Relaxed structures: GaAs

One point defect at a time was put into GaAs: Ga vacancy; As-on-Ga antisite; As vacancy. The perfect cell has 36 atoms. Its lattice was held, and the atoms relaxed.

GaAs (P-3m1), relaxed in PBE (GPAW):
{"group": "P-3m1", "cell": {"a": 3.764, "c": 6.472}, "sites": [["As", "2d", "1/3", "2/3", 0.7495], ["Ga", "1a", 0, 0, 0], ["Ga", "1b", 0, 0, 0.5]]}

A neutral Ga vacancy in GaAs (P-3m1), 36-atom cell, relaxed in PBE (GPAW):
{"group": "R-3m", "cell": {"a": 11.293, "c": 19.415}, "sites": [["As", "18h", 0.1078, 0.5539, 0.5844], ["As", "18h", 0.108, 0.216, 0.2485], ["As", "18h", 0.1095, 0.5547, 0.2487], ["Ga", "3b", 0, 0, 0.5], ["Ga", "6c", 0, 0, 0.1524], ["Ga", "6c", 0, 0, 0.3332], ["Ga", "18f", 0, 0.3334, 0], ["Ga", "18g", 0, 0.3397, 0.5]]}

A neutral As-on-Ga antisite in GaAs (P-3m1), 36-atom cell, relaxed in PBE (GPAW):
{"group": "R-3m", "cell": {"a": 11.293, "c": 19.415}, "sites": [["As", "3a", 0, 0, 0], ["As", "18h", 0.1103, 0.2207, 0.584], ["As", "18h", 0.1105, 0.221, 0.9161], ["As", "18h", 0.1106, 0.5553, 0.9161], ["Ga", "3b", 0, 0, 0.5], ["Ga", "6c", 0, 0, 0.1687], ["Ga", "6c", 0, 0, 0.3331], ["Ga", "18f", 0, 0.3324, 0], ["Ga", "18g", 0, 0.3297, 0.5]]}

A neutral As vacancy in GaAs (P-3m1), 36-atom cell, relaxed in PBE (GPAW):
{"group": "R3m", "cell": {"a": 11.293, "c": 19.415}, "sites": [["As", "3a", 0, 0, 0.3092], ["As", "3a", 0, 0, 0.6403], ["As", "9b", 0.2103, 0.1051, 0.1281], ["As", "9b", 0.2165, 0.1082, 0.4794], ["As", "9b", 0.2208, 0.1104, 0.809], ["As", "18c", 0.0017, 0.3397, 0.6386], ["Ga", "9b", 0.0823, 0.5412, 0.7284], ["Ga", "9b", 0.0866, 0.5433, 0.5446], ["Ga", "9b", 0.1044, 0.5522, 0.2241], ["Ga", "9b", 0.109, 0.218, 0.2253], ["Ga", "9b", 0.1091, 0.5545, 0.0569], ["Ga", "9b", 0.11, 0.22, 0.7196]]}
